Monoclinic CsTaI6 from first principles

CsTaI6 was derived from CsVCl6 (C2/m) by replacing V by Ta, then replacing Cl by I.

VASP relaxed the cell in HSE06, with PBE PAW potentials (I_GW, Cs_sv, Ta_pv), a 450 eV cutoff, Gaussian smearing of 0.02 eV, 25% exact exchange screened at 0.2 1/Å, and energies, forces and stresses corrected to twice the k-points along each axis by r2SCAN's change. A copy was also relaxed with r2SCAN (VASP) and the machine-learned potential PET-OMat-S.

Computing times, on virtual CPUs of a shared AMD EPYC server
Method | k-points | One run
HSE06 (VASP) | 3×3×2 | 5.4 min on 8 CPUs
r2SCAN (VASP) | 5×5×4 | 4.4 min on 2 CPUs
r2SCAN+rVV10 (VASP) | 5×5×4 | 7.1 min on 2 CPUs
mBEEF (VASP) | 5×5×4 | 4.2 min on 2 CPUs
DD-RSH-CAM (VASP) | 3×3×2 | 5.5 min on 8 CPUs
PET-OMat-S | n/a | under 1 s on 1 CPU
One run is the wall time to compute the 8-atom cell from scratch, at fixed geometry with those k-points, plus any analysis of its bands, orbitals and charges, which differs between methods. One run of DD-RSH-CAM (VASP) leaves out the run for its permittivity. Semilocal runs correct the energies, forces and stresses of HSE06 (VASP) for a coarse k-mesh, and a single run's time leaves them out.

Spin-orbit coupling is left out of the properties listed below, though the crystal holds I. The formation energy's elemental references include the I2 molecule. The HSE06 k-mesh is coarse, which can put its gap about 0.05 eV off.

The crystal is monoclinic, C2/m (No. 12), with a = 11.941 Å, b = 8.632 Å, c = 9.875 Å, β = 125.8°. Its sites are I 4i (0.2308, 0, 0.507), 8j (0.3857, 0.273, 0.257); Ta 2c (0, 0, 1/2); Cs 2a (0, 0, 0). Ta has 6 I at 2.72 to 2.76 Å.

Property | HSE06 | r2SCAN | PET-OMat-S
Band gap (eV) | 1.86 | 1.19 | n/a
Formation energy (eV/atom) | −0.918 | −1.036 | −0.885
Volume per atom (Å³) | 51.57 | 49.03 | 52.91
Harmonic-mean electron mass (m_e) | n/a | 1.141 | n/a
Harmonic-mean hole mass (m_e) | n/a | 0.71 | n/a
Highest TO phonon at Γ (cm⁻¹) | n/a | n/a | 157

In HSE06 the gap is indirect. Local-orbital vdW-DF-C09 in the program SIESTA disagrees on the volume per atom, giving 41.12 Å³. The hybrid DD-RSH-CAM in the program VASP disagrees on the band gap, giving 2.54 eV.

At 0 K, PBEsol in the program VASP finds almost no stiffness against one strain.